Relaxed structures: Sb2SSeI2

In Sb2SSeI2, one S atom in 4 was replaced by Cl or Br. All runs used one cell of 24 atoms, in which the atoms and the lattice relaxed.

Sb2SSeI2 (Pm), relaxed in LDA (CP2K) (doubtful: it relaxed to a cell whose proportions differ from the given one's by over 8%):
{"group": "Pm", "cell": {"a": 6.612, "b": 4.054, "c": 7.178, "beta": 93.21}, "sites": [["I", "1a", 0.705, 0, 0.6027], ["I", "1b", 0.2926, 0.5, 0.833], ["S", "1b", 0.7837, 0.5, 0.1395], ["Sb", "1a", 0.9882, 0, 0.9972], ["Sb", "1b", 0.0124, 0.5, 0.4391], ["Se", "1a", 0.2462, 0, 0.2989]]}

Cl substituting for S in Sb2SSeI2 (Pm), 1 in 4, relaxed in rVV10 (our DFT code):
24
Lattice="7.7917 0 6.0534 8.315 0 -5.9118 0.2617 8.42 -5.9826" pbc="T T T"
Sb 8.409 8.368 -11.613
I 9.62 6.315 -7.623
Se 6.226 8.363 -7.537
Sb 4.784 6.315 -6.295
Sb 12.939 6.315 -6.168
Sb 8.277 4.084 -5.762
S 6.861 2.095 -4.511
Cl 7.088 6.315 -4.38
S 14.833 6.315 -4.419
I 3.482 4.179 -4.211
I 11.503 4.208 -4.184
I 1.31 2.087 -1.671
I 9.363 2.123 -1.6
Se 6.015 4.222 -1.574
Se 6.015 8.408 -1.574
Se 14.018 4.267 -1.484
I 9.475 6.315 -1.534
Sb 4.636 2.084 -0.163
Sb 12.689 2.126 -0.092
Sb 8.015 0.126 0.221
Sb 7.886 4.262 0.352
S 6.599 2.115 1.471
I 3.22 0.031 1.771
I 11.241 0.002 1.798

Cl substituting for S in Sb2SSeI2 (Pm), 1 in 4, relaxed in r2SCAN+D3(BJ) (our DFT code):
24
Lattice="8.0596 0 5.9639 8.4769 0 -5.6647 0.2086 8.2532 -5.8143" pbc="T T T"
Sb 8.433 8.206 -11.167
I 9.726 6.19 -7.247
Se 6.449 8.181 -7.235
Sb 4.917 6.19 -6.245
Sb 13.295 6.19 -5.943
Sb 8.371 4.021 -5.44
S 6.868 2.066 -4.338
Cl 7.168 6.19 -4.188
S 15.068 6.19 -4.185
I 3.651 4.106 -4.109
I 11.89 4.118 -3.992
I 1.223 2.06 -1.565
Se 6.264 4.133 -1.45
Se 6.264 8.246 -1.45
I 9.491 2.067 -1.415
Se 14.509 4.199 -1.271
I 9.57 6.19 -1.322
Sb 4.791 2.018 -0.15
Sb 13.059 2.109 0
Sb 8.162 0.106 0.374
Sb 8.015 4.173 0.461
S 6.66 2.06 1.476
I 3.443 0.02 1.706
I 11.681 0.009 1.822

Cl substituting for S in Sb2SSeI2 (Pm), 1 in 4, relaxed in LDA (CP2K):
24
Lattice="7.7283 0 5.7193 8.2546 0 -5.5947 0.2631 8.1836 -5.657" pbc="T T T"
Sb 8.343 8.129 -10.915
I 9.484 6.138 -7.234
Se 6.229 8.124 -7.17
Sb 4.77 6.138 -5.986
Sb 12.856 6.138 -5.925
Sb 8.196 3.97 -5.391
S 6.748 2.035 -4.223
Cl 6.976 6.138 -4.098
S 14.654 6.138 -4.147
I 3.523 4.063 -3.958
I 11.462 4.102 -3.97
I 11.462 8.174 -3.97
I 1.256 2.016 -1.591
I 9.248 2.076 -1.528
Se 6.038 4.1 -1.535
Se 13.957 4.152 -1.45
Se 6.038 8.176 -1.535
I 9.345 6.138 -1.45
Sb 4.621 2.031 -0.242
Sb 12.613 2.06 -0.18
Sb 7.933 0.122 0.266
Sb 7.817 4.146 0.399
S 6.485 2.057 1.434
I 3.26 0.029 1.699

Br substituting for S in Sb2SSeI2 (Pm), 1 in 4, relaxed in rVV10 (our DFT code):
24
Lattice="7.5439 0 6.2973 8.0871 0 -6.1919 0.2716 8.467 -6.2446" pbc="T T T"
Sb 8.232 8.41 -12.208
I 9.419 6.35 -7.976
Se 5.975 8.424 -7.843
Se 13.814 8.44 -7.79
Sb 4.631 6.35 -6.452
Sb 12.514 6.35 -6.375
Sb 8.096 4.069 -6.138
S 6.765 2.095 -4.795
S 14.515 6.35 -4.686
Br 6.932 6.35 -4.48
I 3.324 4.21 -4.426
I 11.129 4.21 -4.389
I 1.323 2.084 -1.79
I 9.138 2.149 -1.738
Se 5.727 4.26 -1.598
I 9.346 6.35 -1.633
Se 13.519 4.276 -1.546
Sb 4.464 2.107 -0.14
Sb 12.28 2.126 -0.088
Sb 7.824 0.164 0.106
Sb 7.689 4.291 0.281
S 6.494 2.139 1.45
I 3.052 0.024 1.818
I 10.858 0.024 1.856

Br substituting for S in Sb2SSeI2 (Pm), 1 in 4, relaxed in r2SCAN+D3(BJ) (our DFT code) (doubtful: it relaxed to a cell whose proportions differ from the given one's by over 8%):
24
Lattice="7.9851 0 6.083 8.4022 0 -5.792 0.2085 8.2699 -5.9375" pbc="T T T"
Sb 8.365 8.224 -11.439
I 9.669 6.202 -7.427
Se 6.372 8.208 -7.393
Sb 4.883 6.202 -6.349
Sb 13.146 6.202 -6.014
Sb 8.334 3.994 -5.63
S 6.837 2.09 -4.462
S 14.96 6.202 -4.292
I 3.595 4.117 -4.215
Br 7.105 6.202 -4.194
I 11.77 4.122 -4.082
I 1.231 2.023 -1.636
I 9.424 2.112 -1.49
Se 6.164 4.14 -1.443
Se 6.164 8.265 -1.443
Se 14.357 4.197 -1.31
I 9.506 6.202 -1.334
Sb 4.734 2.008 -0.126
Sb 12.927 2.127 0.019
Sb 8.125 0.141 0.307
Sb 7.948 4.181 0.436
S 6.628 2.045 1.476
I 3.387 0.018 1.723
I 11.561 0.013 1.856

Br substituting for S in Sb2SSeI2 (Pm), 1 in 4, relaxed in LDA (CP2K):
24
Lattice="7.323 0 6.2351 7.8376 0 -6.1156 0.2573 8.1905 -6.1754" pbc="T T T"
Sb 7.993 8.134 -12.128
I 9.177 6.143 -7.845
Se 5.812 8.143 -7.728
Se 13.337 8.17 -7.702
Sb 4.475 6.143 -6.413
Sb 12.116 6.143 -6.26
Sb 7.871 3.941 -6.012
S 6.569 2.023 -4.726
S 14.121 6.143 -4.62
I 3.155 4.093 -4.407
Br 6.718 6.143 -4.409
I 10.824 4.065 -4.293
I 1.305 2.031 -1.77
I 8.886 2.064 -1.71
I 8.979 6.143 -1.673
Se 5.499 4.116 -1.586
Se 13.135 4.142 -1.493
Sb 4.316 2.03 -0.133
Sb 11.896 2.066 -0.074
Sb 7.613 0.154 0.164
Sb 7.478 4.152 0.222
S 6.312 2.072 1.449
I 2.898 0.002 1.768
I 10.566 0.03 1.882
